Relaxed structures: ZnIn3AsSe4

One point defect at a time was put into ZnIn3AsSe4: Se vacancy (site 4 of 4); Se interstitial; Ar interstitial. The perfect cell has 36 atoms. Its lattice was held, and the atoms relaxed.

ZnIn3AsSe4 (P1), relaxed in PBEsol:
36
Lattice="-5.7742 -6.4193 6.5006 5.8004 -6.4377 6.5131 5.7642 6.5017 6.5084" pbc="T T T"
In 0.114 -1.279 3.901
Se 1.719 0.704 4.452
In -2.824 -3.918 5.249
In 2.964 -3.927 5.255
As -1.475 -1.795 5.894
As 4.312 -1.804 5.9
Zn -0.006 -6.393 6.526
Zn 5.781 -6.402 6.532
Zn 2.87 0.072 6.527
Se -4.209 -4.675 7.328
Se 1.578 -4.684 7.334
Se 4.454 1.781 7.335
In 0.132 -2.564 7.785
In 5.919 -2.574 7.791
Se -1.422 -6.886 8.466
Se 4.365 -6.895 8.472
Se 1.454 -0.421 8.467
Se 7.241 -0.43 8.473
Se -1.5 -3.416 9.685
Se 4.287 -3.425 9.692
Se 7.163 3.04 9.692
In 0.127 -7.708 10.408
In 8.79 -1.252 10.415
In 3.003 -1.243 10.409
Se 1.733 -5.724 10.958
Se 4.608 0.741 10.959
In 0.065 -3.881 11.756
In 5.852 -3.891 11.763
As 1.413 -1.758 12.402
As 7.201 -1.767 12.408
Zn 2.883 -6.357 13.034
Se 4.467 -4.647 13.842
In 3.02 -2.528 14.293
In 8.808 -2.537 14.299
Se 7.176 -3.389 16.199
Se 4.621 -5.688 17.466

A neutral Se vacancy (site 4 of 4) in ZnIn3AsSe4 (P1), 36-atom cell, relaxed in HSE06:
35
Lattice="-5.8794 -6.5173 6.5895 5.8986 -6.5298 6.6016 5.8687 6.5872 6.5833" pbc="T T T"
In 0.138 -1.294 3.916
Se 1.701 0.669 4.591
In 3.071 -3.951 5.329
In -2.978 -3.936 5.279
As -1.423 -1.926 5.913
As 4.405 -1.809 5.964
Zn -0.067 -6.474 6.553
Zn 2.913 0.02 6.702
Se 1.564 -4.741 7.343
Se 4.42 1.871 7.359
In 6.002 -2.646 7.831
In 0.139 -2.639 7.886
Se 4.527 -7.052 8.54
Se -1.481 -7.006 8.509
Se 1.462 -0.52 8.618
Se 7.42 -0.528 8.557
Se -1.514 -3.398 9.785
Se 4.437 -3.416 9.832
Se 7.366 3.134 9.845
Se 1.417 -9.482 9.959
In 2.978 -1.338 10.585
In 8.931 -1.3 10.593
In 0.066 -7.2 10.685
Se 4.499 0.729 11.101
In 0.057 -4.388 11.746
In 6.001 -3.937 11.887
As 1.369 -2.119 12.482
As 7.307 -1.791 12.559
Zn 0.018 -0.077 13.099
Zn 3.378 -6.646 13.639
Se 1.535 -11.3 13.908
Se 4.606 -4.612 14.003
In 3.036 -2.556 14.455
In 8.916 -2.525 14.488
Se 4.633 -5.819 17.716

A neutral Se vacancy (site 4 of 4) in ZnIn3AsSe4 (P1), 36-atom cell, relaxed in PBEsol:
35
Lattice="-5.7742 -6.4193 6.5006 5.8004 -6.4377 6.5131 5.7642 6.5017 6.5084" pbc="T T T"
In 0.154 -1.255 3.846
Se 1.754 0.688 4.491
In -2.927 -3.899 5.198
In 3.008 -3.909 5.241
As -1.431 -1.856 5.826
As 4.32 -1.764 5.875
Zn -0.075 -6.349 6.483
Zn 2.857 0.039 6.623
Se -4.229 -4.75 7.275
Se 1.572 -4.695 7.306
Se 4.407 1.808 7.323
In 5.899 -2.634 7.733
In 0.132 -2.584 7.788
Se 4.398 -6.885 8.428
Se -1.489 -6.836 8.413
Se 7.228 -0.46 8.47
Se 1.399 -0.427 8.517
Se -1.536 -3.413 9.644
Se 4.287 -3.444 9.681
Se 7.168 3.027 9.699
Se 1.326 -9.429 9.793
In 2.949 -1.295 10.44
In 0.131 -7.095 10.533
In 8.798 -1.27 10.453
Se 4.511 0.75 10.915
In 0.099 -4.325 11.591
In 5.888 -3.886 11.72
As 1.332 -2.047 12.333
As 7.16 -1.731 12.406
Zn 0.002 -0.035 12.949
Zn 3.283 -6.522 13.484
Se 4.589 -4.568 13.897
In 3 -2.518 14.283
In 8.776 -2.507 14.3
Se 4.634 -5.702 17.439

A neutral Se vacancy (site 4 of 4) in ZnIn3AsSe4 (P1), 36-atom cell, relaxed in r2SCAN:
35
Lattice="-5.8549 -6.487 6.5673 5.8738 -6.5006 6.5779 5.8428 6.5691 6.5721" pbc="T T T"
In 0.137 -1.277 3.9
Se 1.719 0.677 4.573
In -2.963 -3.928 5.265
In 3.054 -3.935 5.312
As -1.438 -1.893 5.893
As 4.383 -1.789 5.939
Zn -0.064 -6.44 6.54
Zn 2.909 0.026 6.679
Se 1.556 -4.723 7.339
Se 4.42 1.852 7.35
In 5.969 -2.641 7.808
In 0.131 -2.607 7.863
Se -1.473 -6.955 8.484
Se 4.491 -7.003 8.503
Se 7.37 -0.502 8.531
Se 1.455 -0.477 8.585
Se -1.518 -3.392 9.758
Se 4.388 -3.42 9.8
Se 7.31 3.112 9.818
Se 1.388 -9.48 9.912
In 0.1 -7.168 10.647
In 2.97 -1.31 10.554
In 8.895 -1.281 10.564
Se 4.517 0.742 11.069
In 0.087 -4.364 11.711
In 5.971 -3.916 11.851
As 1.355 -2.078 12.452
As 7.264 -1.762 12.526
Zn 0.011 -0.06 13.07
Zn 3.345 -6.608 13.601
Se 1.537 -11.271 13.881
Se 4.585 -4.599 13.977
In 3.021 -2.53 14.421
In 8.879 -2.518 14.442
Se 4.637 -5.775 17.659

A neutral Se interstitial in ZnIn3AsSe4 (P1), 36-atom cell, relaxed in HSE06:
37
Lattice="-5.8794 -6.5173 6.5895 5.8986 -6.5298 6.6016 5.8687 6.5872 6.5833" pbc="T T T"
In 0.03 -1.399 3.897
Se 1.606 0.612 4.527
In -2.986 -3.985 5.205
In 3.06 -4.132 5.364
As -1.525 -1.951 5.904
As 4.345 -1.987 6.015
Zn 2.7 -0.196 6.554
Zn 5.83 6.485 6.632
Se 4.794 1.048 7.056
Se 1.48 -4.826 7.33
In 0.042 -2.715 7.834
In 6.025 -2.671 7.887
Se 4.834 3.18 8.055
Se -1.49 -7.107 8.505
Se 1.391 -0.606 8.568
Se 7.475 -0.62 8.558
Se 4.432 -6.781 8.666
Se -1.513 -3.555 9.806
Se 4.392 -3.423 9.825
Se 7.454 3.107 9.902
In 2.975 -1.327 10.543
In -0.058 -7.867 10.566
In 8.948 -1.412 10.552
Se 1.754 -6.032 10.99
Se 4.504 0.719 11.02
In 0.161 -4.122 11.751
In 5.889 -4.03 11.915
As 7.179 -1.82 12.436
As 1.399 -1.952 12.528
Zn 2.923 -6.585 13.121
Zn 5.719 0.077 13.065
Se 1.555 -11.302 13.891
Se 4.446 -4.782 13.932
In 3.035 -2.652 14.437
In 8.555 -2.104 14.582
Se 7.144 -3.392 16.388
Se 4.64 -5.951 17.744

A neutral Se interstitial in ZnIn3AsSe4 (P1), 36-atom cell, relaxed in PBEsol:
37
Lattice="-5.7742 -6.4193 6.5006 5.8004 -6.4377 6.5131 5.7642 6.5017 6.5084" pbc="T T T"
In 0.034 -1.407 3.823
Se 1.645 0.603 4.401
In -2.946 -3.932 5.116
In 3.042 -4.092 5.292
As -1.516 -1.898 5.841
As 4.258 -1.915 5.96
Zn 2.612 -0.15 6.48
Zn 5.734 6.423 6.577
Se 4.709 0.999 7.044
Se 1.511 -4.81 7.295
Se -4.2 -4.739 7.261
In 0.056 -2.699 7.743
In 5.95 -2.639 7.797
Se 4.762 3.224 7.936
Se -1.507 -6.929 8.391
Se 4.317 -6.64 8.541
Se 1.311 -0.53 8.474
Se 7.319 -0.535 8.481
Se -1.543 -3.582 9.664
Se 4.247 -3.443 9.652
Se 7.29 2.966 9.769
In -0.042 -7.715 10.424
In 8.84 -1.386 10.42
In 2.951 -1.282 10.403
Se 1.804 -5.913 10.83
Se 4.504 0.764 10.816
In 0.139 -4.068 11.621
In 5.781 -3.998 11.722
As 7.005 -1.758 12.24
As 1.37 -1.894 12.382
Zn 5.596 0.128 12.901
Zn 2.867 -6.459 12.979
Se 4.441 -4.755 13.81
In 3.011 -2.628 14.262
In 8.328 -2.066 14.403
Se 6.927 -3.41 16.169
Se 4.676 -5.843 17.477

A neutral Se interstitial in ZnIn3AsSe4 (P1), 36-atom cell, relaxed in r2SCAN:
37
Lattice="-5.8549 -6.487 6.5673 5.8738 -6.5006 6.5779 5.8428 6.5691 6.5721" pbc="T T T"
In 0.034 -1.404 3.872
Se 1.625 0.607 4.5
In -2.979 -3.965 5.181
In 3.058 -4.131 5.354
As -1.524 -1.93 5.885
As 4.314 -1.972 6.004
Zn 2.681 -0.192 6.534
Zn 5.82 6.472 6.625
Se 4.752 1.035 7.066
Se -4.309 -4.761 7.286
Se 1.477 -4.825 7.325
In 0.039 -2.704 7.814
In 6.007 -2.653 7.866
Se 4.792 3.199 8.03
Se -1.492 -7.05 8.465
Se 1.371 -0.574 8.537
Se 7.449 -0.591 8.535
Se 4.414 -6.726 8.622
Se -1.522 -3.559 9.78
Se 4.353 -3.415 9.786
Se 7.423 3.069 9.877
In -0.066 -7.814 10.535
In 8.922 -1.4 10.527
In 2.968 -1.298 10.509
Se 1.765 -5.993 10.968
Se 4.512 0.744 10.976
In 0.153 -4.094 11.74
In 5.865 -4.019 11.871
As 7.124 -1.789 12.388
As 1.395 -1.918 12.498
Zn 5.686 0.097 13.025
Zn 2.917 -6.55 13.086
Se 4.443 -4.776 13.905
In 3.033 -2.638 14.397
In 8.483 -2.062 14.542
Se 7.079 -3.381 16.338
Se 4.659 -5.918 17.689

A neutral Ar interstitial in ZnIn3AsSe4 (P1), 36-atom cell, relaxed in HSE06:
37
Lattice="-5.8794 -6.5173 6.5895 5.8986 -6.5298 6.6016 5.8687 6.5872 6.5833" pbc="T T T"
In 0.06 -1.264 3.768
Se 1.571 0.752 4.427
In 2.951 -3.956 5.303
In -3.076 -3.841 5.391
As -1.431 -1.849 5.78
As 4.281 -1.818 5.977
Zn 2.732 0.058 6.502
Zn -0.11 -6.424 6.611
Se 4.113 2.003 7.123
Se 1.499 -4.69 7.33
In 5.834 -2.731 7.845
In 0.028 -2.589 7.817
Se 4.345 -7.006 8.477
Se 1.384 -0.469 8.51
Se -1.474 -6.993 8.586
Ar 6.13 0.485 8.899
Se -1.411 -3.473 9.844
Se 4.263 -3.36 9.839
Se 7.408 3.274 9.764
In 2.85 -1.241 10.522
In -0.009 -7.824 10.572
In 8.893 -1.404 10.581
Se 1.618 -5.869 11.137
Se 4.289 0.759 11.338
In 0.036 -3.979 11.924
In 5.86 -3.919 11.863
As 1.353 -1.861 12.544
As 7.148 -1.744 12.472
Zn 3.036 -6.463 13.032
Zn 11.59 -0.014 13.04
Se 1.325 -11.373 13.864
Se 4.449 -4.653 13.923
In 3.072 -2.488 14.387
In 8.706 -2.426 14.436
Se 2.285 -8.138 14.7
Se 7.218 -3.342 16.416
Se 4.479 -5.82 17.613

A neutral Ar interstitial in ZnIn3AsSe4 (P1), 36-atom cell, relaxed in PBEsol:
37
Lattice="-5.7742 -6.4193 6.5006 5.8004 -6.4377 6.5131 5.7642 6.5017 6.5084" pbc="T T T"
In 0.115 -1.239 3.666
Se 1.646 0.772 4.32
In 2.878 -3.905 5.204
In -3.041 -3.742 5.331
As -1.367 -1.776 5.688
As 4.171 -1.762 5.921
Zn 2.666 0.11 6.447
Zn -0.14 -6.283 6.575
Se 4.073 1.99 7.121
Se 1.536 -4.661 7.304
In 5.722 -2.75 7.748
In 0.052 -2.556 7.731
Se 4.227 -6.817 8.379
Se 1.318 -0.376 8.427
Se -1.516 -6.824 8.508
Ar 5.936 0.276 8.75
Se 7.192 3.101 9.582
Se -1.437 -3.489 9.703
Se 4.106 -3.368 9.71
In 0 -7.686 10.447
In 8.756 -1.364 10.441
In 2.837 -1.162 10.403
Se 1.678 -5.756 10.932
Se 4.293 0.846 11.176
In 5.764 -3.874 11.689
In 0.046 -3.925 11.767
As 6.973 -1.661 12.299
As 1.319 -1.795 12.396
Zn 3.005 -6.331 12.861
Zn 11.356 0.008 12.887
Se 1.361 -11.276 13.745
Se 4.445 -4.619 13.806
In 3.037 -2.467 14.213
In 8.523 -2.351 14.253
Se 2.309 -8.058 14.449
Se 7.025 -3.338 16.196
Se 4.481 -5.696 17.338

A neutral Ar interstitial in ZnIn3AsSe4 (P1), 36-atom cell, relaxed in r2SCAN:
37
Lattice="-5.8549 -6.487 6.5673 5.8738 -6.5006 6.5779 5.8428 6.5691 6.5721" pbc="T T T"
In 0.085 -1.267 3.728
Se 1.601 0.751 4.403
In 2.933 -3.945 5.278
In -3.066 -3.796 5.39
As -1.4 -1.818 5.749
As 4.245 -1.796 5.968
Zn 2.72 0.076 6.492
Zn -0.118 -6.382 6.607
Se 4.077 2.026 7.111
Se 1.507 -4.685 7.329
In 5.806 -2.732 7.822
In 0.039 -2.571 7.797
Se 4.322 -6.942 8.445
Se 1.377 -0.429 8.488
Se -1.486 -6.945 8.562
Ar 6.001 0.388 8.835
Se 7.343 3.197 9.714
Se -1.408 -3.472 9.815
Se 4.221 -3.351 9.813
In -0.014 -7.774 10.548
In 2.853 -1.198 10.503
In 8.861 -1.387 10.551
Se 1.64 -5.834 11.101
Se 4.297 0.806 11.32
In 5.841 -3.905 11.823
In 0.046 -3.953 11.899
As 7.089 -1.703 12.426
As 1.346 -1.827 12.516
Zn 3.044 -6.427 12.988
Zn 11.54 -0.003 13.009
Se 1.332 -11.344 13.839
Se 4.45 -4.647 13.899
In 3.062 -2.482 14.35
In 8.641 -2.373 14.397
Se 2.287 -8.086 14.64
Se 7.165 -3.326 16.373
Se 4.492 -5.779 17.558
